Relaxed structures: Ni7Sn4

One point defect at a time was put into Ni7Sn4: Ni vacancy (site 2 of 4); Sn vacancy (8-fold site); Ni-on-Sn antisite (11-fold site). The perfect cell has 33 atoms. Its lattice was held, and the atoms relaxed.

A neutral Ni vacancy (site 2 of 4) in Ni7Sn4 (P-6m2), 33-atom cell, relaxed in PBE:
{"group": "P31m", "cell": {"a": 7.378, "c": 10.423}, "sites": [["Ni", "1a", 0, 0, 0.1238], ["Ni", "1a", 0, 0, 0.3724], ["Ni", "1a", 0, 0, 0.8778], ["Ni", "2b", "1/3", "2/3", 0.1252], ["Ni", "2b", "1/3", "2/3", 0.3743], ["Ni", "2b", "1/3", "2/3", 0.6245], ["Ni", "2b", "1/3", "2/3", 0.8753], ["Ni", "3c", 0, 0.3643, 0.4921], ["Ni", "3c", 0, 0.6453, 0.7568], ["Ni", "3c", 0, 0.6612, 0.2519], ["Sn", "3c", 0, 0.3128, 0.7523], ["Sn", "3c", 0, 0.3292, 0.2382], ["Sn", "3c", 0, 0.6644, 0.0015], ["Sn", "3c", 0, 0.6977, 0.5078]]}

A neutral Sn vacancy (8-fold site) in Ni7Sn4 (P-6m2), 33-atom cell, relaxed in PBE:
{"group": "P-62m", "cell": {"a": 7.378, "c": 10.423}, "sites": [["Ni", "2e", 0, 0, 0.2513], ["Ni", "3g", 0, 0.6668, 0.5], ["Ni", "4h", "1/3", "2/3", 0.2511], ["Ni", "6i", 0, 0.3336, 0.3745], ["Ni", "6i", 0, 0.3479, 0.1269], ["Sn", "1b", 0, 0, 0.5], ["Sn", "2c", "1/3", "2/3", 0], ["Sn", "2d", "1/3", "2/3", 0.5], ["Sn", "6i", 0, 0.6733, 0.2288]]}

A neutral Ni-on-Sn antisite (11-fold site) in Ni7Sn4 (P-6m2), 33-atom cell, spin-polarized, relaxed in PBE:
{"group": "P-62m", "cell": {"a": 7.378, "c": 10.423}, "sites": [["Ni", "1b", 0, 0, 0.5], ["Ni", "2e", 0, 0, 0.2597], ["Ni", "3g", 0, 0.6845, 0.5], ["Ni", "4h", "1/3", "2/3", 0.2456], ["Ni", "6i", 0, 0.3272, 0.3781], ["Ni", "6i", 0, 0.3303, 0.126], ["Sn", "1a", 0, 0, 0], ["Sn", "2c", "1/3", "2/3", 0], ["Sn", "2d", "1/3", "2/3", 0.5], ["Sn", "6i", 0, 0.6672, 0.2442]]}
